Relaxed structures: Hf3Si3N8

In Hf3Si3N8, one N atom in 16 (next to 3 Si) was replaced by C, O or Se. All runs used one cell of 28 atoms, in which the atoms and the lattice relaxed.

C substituting for N (next to 3 Si) in Hf3Si3N8 (R3), 1 in 16, spin-polarized, relaxed in PBE (VASP):
{"group": "R3", "cell": {"a": 9.327, "c": 13.366}, "sites": [["C", "3a", 0, 0, 0.5411], ["Hf", "9b", 0.2039, 0.776, 0.4476], ["Hf", "9b", 0.2071, 0.7789, 0.9486], ["N", "3a", 0, 0, 0.039], ["N", "3a", 0, 0, 0.2496], ["N", "3a", 0, 0, 0.7441], ["N", "9b", 0.0011, 0.5449, 0.4697], ["N", "9b", 0.0103, 0.5421, 0.972], ["N", "9b", 0.1085, 0.3545, 0.0992], ["N", "9b", 0.1128, 0.3652, 0.5981], ["Si", "9b", 0.1635, 0.4406, 0.2204], ["Si", "9b", 0.1727, 0.4504, 0.7198]]}

O substituting for N (next to 3 Si) in Hf3Si3N8 (R3), 1 in 16, relaxed in PBE (VASP):
{"group": "R3", "cell": {"a": 9.345, "c": 13.416}, "sites": [["Hf", "9b", 0.1978, 0.7713, 0.9494], ["Hf", "9b", 0.1978, 0.7702, 0.4486], ["N", "3a", 0, 0, 0.0406], ["N", "3a", 0, 0, 0.2582], ["N", "3a", 0, 0, 0.7533], ["N", "9b", 0.1108, 0.3646, 0.5978], ["N", "9b", 0.1111, 0.3618, 0.0972], ["N", "9b", 0.1248, 0.7858, 0.3024], ["N", "9b", 0.1257, 0.788, 0.8024], ["O", "3a", 0, 0, 0.5397], ["Si", "9b", 0.1602, 0.4403, 0.219], ["Si", "9b", 0.1699, 0.451, 0.7194]]}

Se substituting for N (next to 3 Si) in Hf3Si3N8 (R3), 1 in 16, relaxed in PBE (VASP):
{"group": "R3", "cell": {"a": 9.911, "c": 12.838}, "sites": [["Hf", "9b", 0.1776, 0.7372, 0.4529], ["Hf", "9b", 0.1931, 0.7498, 0.9588], ["N", "3a", 0, 0, 0.0327], ["N", "3a", 0, 0, 0.2572], ["N", "3a", 0, 0, 0.7622], ["N", "9b", 0.0033, 0.4428, 0.7604], ["N", "9b", 0.0062, 0.5272, 0.9776], ["N", "9b", 0.1242, 0.368, 0.5915], ["N", "9b", 0.1343, 0.779, 0.8058], ["Se", "3a", 0, 0, 0.5065], ["Si", "9b", 0.1254, 0.4058, 0.2171], ["Si", "9b", 0.1787, 0.4612, 0.7164]]}
